Relaxed structures: K3AlF6

In K3AlF6, every Al atom was replaced by Sc, Ga or In. Each began in the structure of K3AlF6, and the atoms and the lattice relaxed within its symmetry.

K3AlF6 (I4/m), relaxed in PBEsol+D3(BJ) (GPAW):
{"group": "I4/m", "cell": {"a": 5.864, "c": 8.6}, "sites": [["Al", "2b", 0, 0, 0.5], ["F", "4e", 0, 0, 0.287], ["F", "8h", 0.1414, 0.7239, 0.5], ["K", "2a", 0, 0, 0], ["K", "4d", 0, 0.5, 0.25]]}

K3ScF6 (I4/m), unstable to distortion according to a learned potential, relaxed in HSE06 (our DFT code):
{"group": "I4/m", "cell": {"a": 6.239, "c": 9.087}, "sites": [["F", "4e", 0, 0, 0.278], ["F", "8h", 0.1391, 0.708, 0.5], ["K", "2a", 0, 0, 0], ["K", "4d", 0, 0.5, 0.25], ["Sc", "2b", 0, 0, 0.5]]}

K3ScF6 (I4/m), unstable to distortion according to a learned potential, relaxed in PBEsol (our DFT code):
{"group": "I4/m", "cell": {"a": 6.167, "c": 9.019}, "sites": [["F", "4e", 0, 0, 0.2768], ["F", "8h", 0.1385, 0.7046, 0.5], ["K", "2a", 0, 0, 0], ["K", "4d", 0, 0.5, 0.25], ["Sc", "2b", 0, 0, 0.5]]}

K3ScF6 (I4/m), unstable to distortion according to a learned potential, relaxed in r2SCAN (our DFT code):
{"group": "I4/m", "cell": {"a": 6.162, "c": 9.056}, "sites": [["F", "4e", 0, 0, 0.2771], ["F", "8h", 0.1386, 0.7039, 0.5], ["K", "2a", 0, 0, 0], ["K", "4d", 0, 0.5, 0.25], ["Sc", "2b", 0, 0, 0.5]]}

K3GaF6 (I4/m), relaxed in HSE06 (our DFT code):
{"group": "I4/m", "cell": {"a": 6.1, "c": 8.876}, "sites": [["F", "4e", 0, 0, 0.2852], ["F", "8h", 0.1415, 0.7224, 0.5], ["Ga", "2b", 0, 0, 0.5], ["K", "2a", 0, 0, 0], ["K", "4d", 0, 0.5, 0.25]]}

K3GaF6 (I4/m), relaxed in PBEsol (our DFT code):
{"group": "I4/m", "cell": {"a": 6.044, "c": 8.822}, "sites": [["F", "4e", 0, 0, 0.2833], ["F", "8h", 0.1411, 0.7182, 0.5], ["Ga", "2b", 0, 0, 0.5], ["K", "2a", 0, 0, 0], ["K", "4d", 0, 0.5, 0.25]]}

K3GaF6 (I4/m), relaxed in r2SCAN (our DFT code):
{"group": "I4/m", "cell": {"a": 6.03, "c": 8.831}, "sites": [["F", "4e", 0, 0, 0.2843], ["F", "8h", 0.1417, 0.7196, 0.5], ["Ga", "2b", 0, 0, 0.5], ["K", "2a", 0, 0, 0], ["K", "4d", 0, 0.5, 0.25]]}

K3InF6 (I4/m), unstable to distortion according to a learned potential, relaxed in PBEsol (our DFT code):
{"group": "I4/m", "cell": {"a": 6.24, "c": 9.131}, "sites": [["F", "4e", 0, 0, 0.272], ["F", "8h", 0.1395, 0.6967, 0.5], ["In", "2b", 0, 0, 0.5], ["K", "2a", 0, 0, 0], ["K", "4d", 0, 0.5, 0.25]]}

K3InF6 (I4/m), unstable to distortion according to a learned potential, relaxed in r2SCAN (our DFT code):
{"group": "I4/m", "cell": {"a": 6.225, "c": 9.154}, "sites": [["F", "4e", 0, 0, 0.2729], ["F", "8h", 0.1395, 0.697, 0.5], ["In", "2b", 0, 0, 0.5], ["K", "2a", 0, 0, 0], ["K", "4d", 0, 0.5, 0.25]]}

K3InF6 (I4/m), unstable to distortion according to a learned potential, relaxed in PBEsol+D3(BJ) (GPAW):
{"group": "I4/m", "cell": {"a": 6.118, "c": 9.05}, "sites": [["F", "4e", 0, 0, 0.2707], ["F", "8h", 0.1388, 0.6916, 0.5], ["In", "2b", 0, 0, 0.5], ["K", "2a", 0, 0, 0], ["K", "4d", 0, 0.5, 0.25]]}

K3GaF6 (I4/m), held on the lattice of K3AlF6, relaxed in HSE06 (our DFT code):
{"group": "I4/m", "cell": {"a": 6.016, "c": 8.72}, "sites": [["F", "4e", 0, 0, 0.283], ["F", "8h", 0.1424, 0.7195, 0.5], ["Ga", "2b", 0, 0, 0.5], ["K", "2a", 0, 0, 0], ["K", "4d", 0, 0.5, 0.25]]}

K3GaF6 (I4/m), held on the lattice of K3AlF6, relaxed in PBEsol (our DFT code):
{"group": "I4/m", "cell": {"a": 5.964, "c": 8.67}, "sites": [["F", "4e", 0, 0, 0.2812], ["F", "8h", 0.1419, 0.7154, 0.5], ["Ga", "2b", 0, 0, 0.5], ["K", "2a", 0, 0, 0], ["K", "4d", 0, 0.5, 0.25]]}

K3GaF6 (I4/m), held on the lattice of K3AlF6, relaxed in r2SCAN (our DFT code):
{"group": "I4/m", "cell": {"a": 5.954, "c": 8.673}, "sites": [["F", "4e", 0, 0, 0.2821], ["F", "8h", 0.1425, 0.7171, 0.5], ["Ga", "2b", 0, 0, 0.5], ["K", "2a", 0, 0, 0], ["K", "4d", 0, 0.5, 0.25]]}
